Relaxed structures: Sn2Ge3

The amount of In in Sn2Ge3 was varied, by putting it in place of one Sn atom (next to 1 Ge and 3 Sn) in cells of 20 and 10 atoms. In each cell the atoms and the lattice relaxed.

Sn2Ge3 (Cm), relaxed in PBEsol (VASP):
{"group": "Cm", "cell": {"a": 22.182, "b": 4.252, "c": 6.015, "beta": 105.68}, "sites": [["Ge", "2a", 0.1095, 0, 0.8396], ["Ge", "2a", 0.1098, 0.5, 0.6133], ["Ge", "2a", 0.1965, 0, 0.2001], ["Ge", "2a", 0.1968, 0.5, 0.4282], ["Ge", "2a", 0.2906, 0, 0.0557], ["Ge", "2a", 0.3972, 0.5, 0.6611], ["Sn", "2a", 0.0057, 0, 0.9772], ["Sn", "2a", 0.006, 0.5, 0.272], ["Sn", "2a", 0.2943, 0.5, 0.8013], ["Sn", "2a", 0.3935, 0, 0.4014]]}

Sn2Ge3 (Cm), relaxed in r2SCAN+D3(BJ) (VASP):
{"group": "Cm", "cell": {"a": 22.159, "b": 4.246, "c": 6.0, "beta": 105.66}, "sites": [["Ge", "2a", 0.1093, 0, 0.8398], ["Ge", "2a", 0.1096, 0.5, 0.6126], ["Ge", "2a", 0.1965, 0, 0.1994], ["Ge", "2a", 0.1968, 0.5, 0.4289], ["Ge", "2a", 0.2908, 0, 0.0562], ["Ge", "2a", 0.3972, 0.5, 0.661], ["Sn", "2a", 0.0056, 0, 0.9777], ["Sn", "2a", 0.0059, 0.5, 0.271], ["Sn", "2a", 0.2945, 0.5, 0.8016], ["Sn", "2a", 0.3936, 0, 0.402]]}

Sn2Ge3 (Cm), relaxed in LDA (CP2K):
{"group": "Cm", "cell": {"a": 21.838, "b": 4.192, "c": 5.916, "beta": 105.65}, "sites": [["Ge", "2a", 0.109, 0, 0.8404], ["Ge", "2a", 0.1092, 0.5, 0.6124], ["Ge", "2a", 0.1967, 0, 0.1997], ["Ge", "2a", 0.1969, 0.5, 0.4295], ["Ge", "2a", 0.2911, 0, 0.0557], ["Ge", "2a", 0.3974, 0.5, 0.6602], ["Sn", "2a", 0.0055, 0, 0.9798], ["Sn", "2a", 0.0057, 0.5, 0.2695], ["Sn", "2a", 0.2946, 0.5, 0.8012], ["Sn", "2a", 0.394, 0, 0.4017]]}

In substituting for Sn (next to 1 Ge and 3 Sn) in Sn2Ge3 (Cm), 12.5% In, relaxed in PBEsol (VASP):
20
Lattice="-1.6522 -4.1699 5.8476 -1.6507 4.1712 5.8491 -9.4867 2.0826 -5.8454" pbc="T T T"
Sn -8.129 0.004 -2.254
Ge -4.065 0.009 -1.131
Ge -8.621 2.11 -0.767
Ge -4.467 2.081 0.225
Sn -6.9 -2.074 1.243
Sn -6.918 2.076 1.247
Ge -3.096 -2.086 2.295
Ge -3.102 2.08 2.283
Ge -7.244 0 2.812
Ge -7.262 4.173 2.785
Sn -9.768 -0.001 3.55
Ge -3.474 0.011 3.631
Ge -5.699 -0.012 4.733
Ge -10.264 2.064 5.079
Sn -1.706 -0.058 5.602
Ge -6.092 2.086 6.058
Sn -2.21 2.086 7.365
In -2.245 -2.088 7.452
Ge -5.131 -0.016 9.474
Sn -3.356 0.06 11.446

In substituting for Sn (next to 1 Ge and 3 Sn) in Sn2Ge3 (Cm), 12.5% In, relaxed in r2SCAN+D3(BJ) (VASP):
20
Lattice="-1.6485 -4.1599 5.8388 -1.6482 4.1605 5.8395 -9.479 2.0792 -5.8393" pbc="T T T"
Sn -8.119 0.003 -2.251
Ge -4.061 0.01 -1.133
Ge -8.613 2.102 -0.765
Ge -4.463 2.078 0.224
Sn -6.895 -2.069 1.241
Sn -6.912 2.07 1.243
Ge -3.094 -2.079 2.288
Ge -3.097 2.077 2.275
Ge -7.238 -0.001 2.807
Ge -7.255 4.161 2.78
Sn -9.758 -0.002 3.545
Ge -3.469 0.014 3.626
Ge -5.693 -0.011 4.719
Ge -10.253 2.059 5.071
Sn -1.701 -0.052 5.589
Ge -6.086 2.081 6.048
In -2.238 -2.08 7.439
Sn -2.208 2.081 7.359
Ge -5.123 -0.015 9.46
Sn -3.348 0.054 11.425

In substituting for Sn (next to 1 Ge and 3 Sn) in Sn2Ge3 (Cm), 12.5% In, relaxed in LDA (CP2K):
20
Lattice="-1.6268 -4.1151 5.7563 -1.6257 4.1152 5.7569 -9.3492 2.056 -5.7561" pbc="T T T"
Sn -8.016 0.001 -2.224
Ge -4.011 0.01 -1.117
Ge -8.495 2.077 -0.763
Ge -4.409 2.055 0.222
Sn -6.803 -2.047 1.222
Sn -6.823 2.047 1.223
Ge -3.057 2.054 2.246
Ge -3.042 -2.057 2.261
Ge -7.162 4.116 2.732
Ge -7.14 -0.001 2.76
Sn -9.622 -0.003 3.498
Ge -3.416 0.014 3.582
Ge -5.618 -0.012 4.654
Ge -10.111 2.036 4.991
Sn -1.677 -0.045 5.522
Ge -6.004 2.058 5.967
Sn -2.17 2.059 7.248
In -2.202 -2.059 7.331
Ge -5.05 -0.017 9.333
Sn -3.302 0.047 11.275

In substituting for Sn (next to 1 Ge and 3 Sn) in Sn2Ge3 (Cm), 25% In, relaxed in PBEsol (VASP):
10
Lattice="0 4.099 0 -1.6639 0 5.9048 9.523 -2.0495 5.892" pbc="T T T"
Ge 3.9 2.049 2.849
Sn 1.371 2.049 3.579
Ge 5.457 2.049 4.762
Ge 0.876 0 5.13
Ge 5.044 0 6.131
Sn 2.582 0 7.139
In 8.929 0 7.502
Ge 6.406 0 8.198
Ge 6.023 2.049 9.555
Sn 7.814 2.049 11.507

In substituting for Sn (next to 1 Ge and 3 Sn) in Sn2Ge3 (Cm), 25% In, relaxed in r2SCAN+D3(BJ) (VASP):
10
Lattice="0 4.0889 0 -1.6612 0 5.8975 9.5135 -2.0445 5.8864" pbc="T T T"
Ge 3.898 2.044 2.846
Sn 1.374 2.044 3.579
Ge 5.451 2.044 4.755
Ge 0.879 0 5.126
Ge 5.036 0 6.123
Sn 2.578 0 7.135
In 8.919 0 7.503
Ge 6.397 0 8.185
Ge 6.015 2.044 9.542
Sn 7.811 2.044 11.486

In substituting for Sn (next to 1 Ge and 3 Sn) in Sn2Ge3 (Cm), 25% In, relaxed in LDA (CP2K):
10
Lattice="0 4.0559 0 -1.6386 0 5.8094 9.3803 -2.0279 5.7975" pbc="T T T"
Ge 3.839 2.028 2.791
Sn 1.352 2.028 3.529
Ge 5.369 2.028 4.686
Ge 0.87 0 5.038
Ge 4.962 0 6.033
Sn 2.538 0 7.031
In 8.802 0 7.379
Ge 6.308 0 8.068
Ge 5.934 2.028 9.405
Sn 7.704 2.028 11.324
